Computed properties of Mn2FeIn (F-43m)

This crystal was derived from Mn2FeGa (F-43m) by replacing Ga by In.

Our DFT code relaxed the cell in PBEsol, with our DFT code's soft PAW datasets, plane waves to 420 eV, Gaussian smearing of 0.1 eV. A copy was also relaxed with the hybrid HSE06 (our DFT code), the machine-learned potential MACE-MPA-0 and r2SCAN (our DFT code).

Computing times, on virtual CPUs of a shared AMD EPYC server
Method | k-points | One run
PBEsol (our DFT code) | 11×11×11 | 42 s on 1 CPU
r2SCAN (our DFT code) | 11×11×11 | 34 s on 1 CPU
HSE06 (our DFT code) | 9×9×9 | 74 s on 8 CPUs
HSE12 (our DFT code) | 9×9×9 | 84 s on 8 CPUs
RPA@PBEsol (VASP) | n/a | not given
MACE-MPA-0 | n/a | under 1 s on 1 CPU
PBEsol+DMFT (w2dynamics) | 18×18×18 | not given
One run is the wall time to compute the 4-atom cell from scratch, at fixed geometry with those k-points, plus any analysis of its bands, orbitals and charges, which differs between methods. The RPA's time for a cell covers about twenty starts of its program, on the primitive cell and several k-meshes, which count as one run. DMFT's k-points and times are for primitive cells, which can have fewer atoms, and one run covers its bands and all the iterations of its loop.

The formation energy's elemental references include antiferromagnetic fcc Mn. HSE06 tends to make a metal's bands too wide and its moments too large, so a GGA is often nearer to measurement. The density of states is a broadened average over interpolated bands, and can be 20% or more from the value at the Fermi level itself. Bulk Mn2FeIn was computed with parallel spins. At its relaxed geometry under PBEsol, the lower of two antiparallel starts ends about 110 meV per magnetic atom lower, so the moment, gap and stability given are not the ground state's.

The crystal is cubic, F-43m (No. 216), with a = 6.009 Å. Its sites are Mn 4a (0, 0, 0), 4c (1/4, 1/4, 1/4); Fe 4b (0, 0, 1/2); In 4d (1/4, 1/4, 3/4).

Property | PBEsol | HSE06 | MACE-MPA-0 | r2SCAN
Formation energy (eV/atom) | 0.340 | n/a | 0.244 | n/a
Spin moment per atom (μB) | 1.75 | 2.88 | n/a | 2.55
Volume per atom (Å³) | 13.56 | n/a | 14.47 | n/a
Bulk modulus (GPa) | 159 | n/a | 101 | n/a
Density of states at E_F (states/eV per atom) | 0.96 | 0.35 | n/a | 1.00
Shear modulus (GPa) | 20 | n/a | 30 | n/a

It has no band gap in PBEsol, and the states at the Fermi level are mainly Mn d and Fe d. It has none in HSE06 or HSE12 either. r2SCAN-L in the program VASP has no result, as it failed a test of convergence. Dynamical mean-field theory (PBEsol+DMFT in w2dynamics; U = 6.6 eV and J = 0.82 eV on Fe d; U = 6 eV and J = 0.76 eV on Mn d) describes the paramagnet at 600 K. Such results depend on U and J. The paramagnet is a bad metal, in which d electrons of Mn scatter too strongly to form quasiparticles, so it has no mass enhancement. It has unscreened d moments of up to 3.2 μB.

At 0 K, PBEsol finds no imaginary vibration at the zone centre, though r2SCAN finds it unstable against strain. In PBEsol it is unstable against its elements. The RPA's numerical error is about 5 meV per atom in a crystal with a clear gap and 15 in one without (40 in a magnetic metal), or at times three times that, so it doesn't resolve smaller differences. Its formation energies count from magnetic elements whose own energies can be 0.1 to 0.2 eV per atom off. In RPA@PBEsol (VASP), at the PBEsol geometry and so with some strain energy, this crystal's formation energy from the elements is 0.227 eV/atom.